Relaxed structures: SnGe4Si7

Biaxial strain was applied to SnGe4Si7 in the (0001) plane. Positive strain is tensile. Indices refer to the conventional cell of the ordered crystal (P3m1). The atoms and the rest of the lattice relaxed, so that the only stress is the imposed one.

SnGe4Si7 (P3m1), relaxed in vdW-DF2 (VASP):
{"group": "P3m1", "cell": {"a": 4.075, "c": 20.109}, "sites": [["Ge", "1a", 0, 0, 0.1204], ["Ge", "1b", "1/3", "2/3", 0.9126], ["Ge", "1c", "2/3", "1/3", 0.4719], ["Ge", "1c", "2/3", "1/3", 0.9568], ["Si", "1a", 0, 0, 0.2443], ["Si", "1a", 0, 0, 0.632], ["Si", "1a", 0, 0, 0.7518], ["Si", "1b", "1/3", "2/3", 0.2815], ["Si", "1b", "1/3", "2/3", 0.7892], ["Si", "1c", "2/3", "1/3", 0.0798], ["Si", "1c", "2/3", "1/3", 0.5945], ["Sn", "1b", "1/3", "2/3", 0.4151]]}

SnGe4Si7 (P3m1), -1.5% biaxial strain in the (0001) plane, relaxed in r2SCAN (VASP):
{"group": "P3m1", "cell": {"a": 3.898, "c": 19.603}, "sites": [["Ge", "1a", 0, 0, 0.1206], ["Ge", "1b", "1/3", "2/3", 0.9132], ["Ge", "1c", "2/3", "1/3", 0.472], ["Ge", "1c", "2/3", "1/3", 0.9575], ["Si", "1a", 0, 0, 0.2435], ["Si", "1a", 0, 0, 0.6318], ["Si", "1a", 0, 0, 0.7522], ["Si", "1b", "1/3", "2/3", 0.2818], ["Si", "1b", "1/3", "2/3", 0.7908], ["Si", "1c", "2/3", "1/3", 0.0795], ["Si", "1c", "2/3", "1/3", 0.5933], ["Sn", "1b", "1/3", "2/3", 0.4139]]}

SnGe4Si7 (P3m1), -1.5% biaxial strain in the (0001) plane, relaxed in PBEsol (GPAW):
{"group": "P3m1", "cell": {"a": 3.895, "c": 19.656}, "sites": [["Ge", "1a", 0, 0, 0.1208], ["Ge", "1b", "1/3", "2/3", 0.9129], ["Ge", "1c", "2/3", "1/3", 0.4723], ["Ge", "1c", "2/3", "1/3", 0.9575], ["Si", "1a", 0, 0, 0.2436], ["Si", "1a", 0, 0, 0.6321], ["Si", "1a", 0, 0, 0.7521], ["Si", "1b", "1/3", "2/3", 0.2818], ["Si", "1b", "1/3", "2/3", 0.7906], ["Si", "1c", "2/3", "1/3", 0.0794], ["Si", "1c", "2/3", "1/3", 0.5938], ["Sn", "1b", "1/3", "2/3", 0.4132]]}

SnGe4Si7 (P3m1), -1.5% biaxial strain in the (0001) plane, relaxed in vdW-DF2 (VASP):
{"group": "P3m1", "cell": {"a": 4.014, "c": 20.225}, "sites": [["Ge", "1a", 0, 0, 0.1209], ["Ge", "1b", "1/3", "2/3", 0.9121], ["Ge", "1c", "2/3", "1/3", 0.4725], ["Ge", "1c", "2/3", "1/3", 0.9573], ["Si", "1a", 0, 0, 0.244], ["Si", "1a", 0, 0, 0.6323], ["Si", "1a", 0, 0, 0.7514], ["Si", "1b", "1/3", "2/3", 0.2817], ["Si", "1b", "1/3", "2/3", 0.7895], ["Si", "1c", "2/3", "1/3", 0.0795], ["Si", "1c", "2/3", "1/3", 0.5943], ["Sn", "1b", "1/3", "2/3", 0.4143]]}

SnGe4Si7 (P3m1), +1.5% biaxial strain in the (0001) plane, relaxed in r2SCAN (VASP):
{"group": "P3m1", "cell": {"a": 4.017, "c": 19.367}, "sites": [["Ge", "1a", 0, 0, 0.1201], ["Ge", "1b", "1/3", "2/3", 0.914], ["Ge", "1c", "2/3", "1/3", 0.47], ["Ge", "1c", "2/3", "1/3", 0.9566], ["Si", "1a", 0, 0, 0.2448], ["Si", "1a", 0, 0, 0.6305], ["Si", "1a", 0, 0, 0.7525], ["Si", "1b", "1/3", "2/3", 0.2819], ["Si", "1b", "1/3", "2/3", 0.7899], ["Si", "1c", "2/3", "1/3", 0.0804], ["Si", "1c", "2/3", "1/3", 0.5931], ["Sn", "1b", "1/3", "2/3", 0.4161]]}

SnGe4Si7 (P3m1), +1.5% biaxial strain in the (0001) plane, relaxed in PBEsol (GPAW):
{"group": "P3m1", "cell": {"a": 4.014, "c": 19.364}, "sites": [["Ge", "1a", 0, 0, 0.1201], ["Ge", "1b", "1/3", "2/3", 0.9138], ["Ge", "1c", "2/3", "1/3", 0.4705], ["Ge", "1c", "2/3", "1/3", 0.9563], ["Si", "1a", 0, 0, 0.2449], ["Si", "1a", 0, 0, 0.6308], ["Si", "1a", 0, 0, 0.7527], ["Si", "1b", "1/3", "2/3", 0.2817], ["Si", "1b", "1/3", "2/3", 0.7894], ["Si", "1c", "2/3", "1/3", 0.0804], ["Si", "1c", "2/3", "1/3", 0.5941], ["Sn", "1b", "1/3", "2/3", 0.4155]]}

SnGe4Si7 (P3m1), +1.5% biaxial strain in the (0001) plane, relaxed in vdW-DF2 (VASP):
{"group": "P3m1", "cell": {"a": 4.137, "c": 20.006}, "sites": [["Ge", "1a", 0, 0, 0.1201], ["Ge", "1b", "1/3", "2/3", 0.9131], ["Ge", "1c", "2/3", "1/3", 0.4712], ["Ge", "1c", "2/3", "1/3", 0.9565], ["Si", "1a", 0, 0, 0.2447], ["Si", "1a", 0, 0, 0.6316], ["Si", "1a", 0, 0, 0.752], ["Si", "1b", "1/3", "2/3", 0.2813], ["Si", "1b", "1/3", "2/3", 0.7889], ["Si", "1c", "2/3", "1/3", 0.0804], ["Si", "1c", "2/3", "1/3", 0.5946], ["Sn", "1b", "1/3", "2/3", 0.4157]]}

SnGe4Si7 (P3m1), +3% biaxial strain in the (0001) plane, relaxed in r2SCAN (VASP):
{"group": "P3m1", "cell": {"a": 4.076, "c": 19.27}, "sites": [["Ge", "1a", 0, 0, 0.1198], ["Ge", "1b", "1/3", "2/3", 0.9144], ["Ge", "1c", "2/3", "1/3", 0.4693], ["Ge", "1c", "2/3", "1/3", 0.9562], ["Si", "1a", 0, 0, 0.2452], ["Si", "1a", 0, 0, 0.6301], ["Si", "1a", 0, 0, 0.7527], ["Si", "1b", "1/3", "2/3", 0.2818], ["Si", "1b", "1/3", "2/3", 0.7895], ["Si", "1c", "2/3", "1/3", 0.0808], ["Si", "1c", "2/3", "1/3", 0.5933], ["Sn", "1b", "1/3", "2/3", 0.4168]]}

SnGe4Si7 (P3m1), +3% biaxial strain in the (0001) plane, relaxed in PBEsol (GPAW):
{"group": "P3m1", "cell": {"a": 4.073, "c": 19.245}, "sites": [["Ge", "1a", 0, 0, 0.1197], ["Ge", "1b", "1/3", "2/3", 0.9145], ["Ge", "1c", "2/3", "1/3", 0.4694], ["Ge", "1c", "2/3", "1/3", 0.956], ["Si", "1a", 0, 0, 0.2454], ["Si", "1a", 0, 0, 0.6303], ["Si", "1a", 0, 0, 0.753], ["Si", "1b", "1/3", "2/3", 0.2814], ["Si", "1b", "1/3", "2/3", 0.7892], ["Si", "1c", "2/3", "1/3", 0.081], ["Si", "1c", "2/3", "1/3", 0.594], ["Sn", "1b", "1/3", "2/3", 0.4162]]}

SnGe4Si7 (P3m1), +3% biaxial strain in the (0001) plane, relaxed in vdW-DF2 (VASP):
{"group": "P3m1", "cell": {"a": 4.198, "c": 19.928}, "sites": [["Ge", "1a", 0, 0, 0.1199], ["Ge", "1b", "1/3", "2/3", 0.9135], ["Ge", "1c", "2/3", "1/3", 0.4705], ["Ge", "1c", "2/3", "1/3", 0.9562], ["Si", "1a", 0, 0, 0.245], ["Si", "1a", 0, 0, 0.6313], ["Si", "1a", 0, 0, 0.7521], ["Si", "1b", "1/3", "2/3", 0.2813], ["Si", "1b", "1/3", "2/3", 0.7887], ["Si", "1c", "2/3", "1/3", 0.0807], ["Si", "1c", "2/3", "1/3", 0.5946], ["Sn", "1b", "1/3", "2/3", 0.4163]]}

SnGe4Si7 (P3m1), +3% biaxial strain in the (0001) plane, other dimensions held, relaxed in r2SCAN (VASP):
{"group": "P3m1", "cell": {"a": 4.076, "c": 19.473}, "sites": [["Ge", "1a", 0, 0, 0.12], ["Ge", "1b", "1/3", "2/3", 0.9142], ["Ge", "1c", "2/3", "1/3", 0.4696], ["Ge", "1c", "2/3", "1/3", 0.9564], ["Si", "1a", 0, 0, 0.2449], ["Si", "1a", 0, 0, 0.6304], ["Si", "1a", 0, 0, 0.7524], ["Si", "1b", "1/3", "2/3", 0.282], ["Si", "1b", "1/3", "2/3", 0.7898], ["Si", "1c", "2/3", "1/3", 0.0805], ["Si", "1c", "2/3", "1/3", 0.5931], ["Sn", "1b", "1/3", "2/3", 0.4167]]}

SnGe4Si7 (P3m1), +3% biaxial strain in the (0001) plane, other dimensions held, relaxed in PBEsol (GPAW):
{"group": "P3m1", "cell": {"a": 4.073, "c": 19.499}, "sites": [["Ge", "1a", 0, 0, 0.12], ["Ge", "1b", "1/3", "2/3", 0.9142], ["Ge", "1c", "2/3", "1/3", 0.4697], ["Ge", "1c", "2/3", "1/3", 0.9563], ["Si", "1a", 0, 0, 0.2451], ["Si", "1a", 0, 0, 0.6306], ["Si", "1a", 0, 0, 0.7526], ["Si", "1b", "1/3", "2/3", 0.2818], ["Si", "1b", "1/3", "2/3", 0.7895], ["Si", "1c", "2/3", "1/3", 0.0806], ["Si", "1c", "2/3", "1/3", 0.5936], ["Sn", "1b", "1/3", "2/3", 0.4161]]}

SnGe4Si7 (P3m1), +3% biaxial strain in the (0001) plane, other dimensions held, relaxed in vdW-DF2 (VASP):
{"group": "P3m1", "cell": {"a": 4.198, "c": 20.11}, "sites": [["Ge", "1a", 0, 0, 0.12], ["Ge", "1b", "1/3", "2/3", 0.9132], ["Ge", "1c", "2/3", "1/3", 0.4708], ["Ge", "1c", "2/3", "1/3", 0.9563], ["Si", "1a", 0, 0, 0.2448], ["Si", "1a", 0, 0, 0.6315], ["Si", "1a", 0, 0, 0.7519], ["Si", "1b", "1/3", "2/3", 0.2815], ["Si", "1b", "1/3", "2/3", 0.7888], ["Si", "1c", "2/3", "1/3", 0.0804], ["Si", "1c", "2/3", "1/3", 0.5945], ["Sn", "1b", "1/3", "2/3", 0.4163]]}
